MnFe4Pd2Ni (P4/mmm)

The starting structure is that of FePd (P4/mmm), with 1/4 of the Pd replaced by Ni and 1/4 of the Pd replaced by Mn in one ordered arrangement.

Structure relaxed by r2SCAN in the program VASP. Relaxed separately: PBEsol (VASP) and the machine-learned potential PET-OMat-S.

Computing times, on virtual CPUs of a shared Intel Xeon server
Method | k-points | One run
r2SCAN (VASP) | 14×14×3 | not given
PBEsol (VASP) | 14×14×3 | not given
MGGAC (VASP) | 14×14×3 | not given
TPSS (VASP) | 14×14×3 | not given
PET-OMat-S | n/a | under 1 s on 1 CPU
PBEsol+DMFT (w2dynamics) | 14×14×2 | 14 min on 16 CPUs
One run is the wall time to compute the 8-atom cell from scratch, at fixed geometry with those k-points, plus any analysis of its bands, orbitals and charges, which differs between methods. DMFT's k-points and times are for primitive cells, which can have fewer atoms, and one run covers its bands and all the iterations of its loop.

r2SCAN tends to overstate a metal's moments. The formation energy's elemental references include antiferromagnetic fcc Mn. Optical values are for the mean permittivity over polarisations, from direct transitions, broadened by 0.1 eV or more, and lack excitons, local fields and phonons. They have a k-mesh of their own (20×20×4), which can leave them a few per cent off. Free electrons have Gaussian fillings of 0.2 eV here, and an assumed damping of 0.1 eV. In tests on known metals, the reflectance of orange or red light was typically 5 points off, but up to 30 in coloured ones such as copper and gold. In tests on known crystals, the index and extinction at 193 nm were typically 0.1 off, and at times 0.6. Bulk MnFe4Pd2Ni was computed with parallel spins. At its relaxed geometry under PBEsol, one antiparallel start ends about 30 meV per magnetic atom higher, and no other order was tried. That test may not hold for r2SCAN, which finds much larger moments.

Property | r2SCAN | PBEsol | PET-OMat-S
Formation energy (eV/atom) | −0.048 | 0.084 | −0.003
Spin moment per atom (μB) | 2.12 | 1.92 | n/a
Volume per atom (Å³) | 13.00 | 12.36 | 12.49
Reflectance at 589 nm (%) | 59.8 | 64.1 | n/a
Refractive index at 589 nm | 2.97 | 2.99 | n/a
Extinction coefficient at 193 nm | 1.75 | 1.91 | n/a

It has no band gap in r2SCAN. In GPAW, PBEsol gives an extinction coefficient at 193 nm of 1.75 (while in VASP it gives 1.91). Dynamical mean-field theory (PBEsol+DMFT in w2dynamics; U = 6.6 eV and J = 0.82 eV on Fe d; U = 6 eV and J = 0.76 eV on Mn d; U = 8.5 eV and J = 0.93 eV on Ni d; U = 5.1 eV and J = 0.7 eV on Pd d) describes the paramagnet at 600 K. Such results depend on U and J. The paramagnet is a bad metal, in which d electrons of Mn and Fe scatter too strongly to form quasiparticles, so it has no mass enhancement. It has unscreened d moments of up to 3.4 μB.

At 0 K, PET-OMat-S finds no imaginary vibration at the zone centre.

The crystal is tetragonal (P4/mmm). Its primitive cell in POSCAR format:
MnFe4Pd2Ni
1.0
2.6692 0 0
0 0 -2.6692
0 14.5992 0
Mn Fe Ni Pd
1 4 1 2
Direct
0.5 0.5 0
0 0 0.6136
0 0 0.8729
0 0 0.1271
0 0 0.3864
0.5 0.5 0.5
0.5 0.5 0.7432
0.5 0.5 0.2568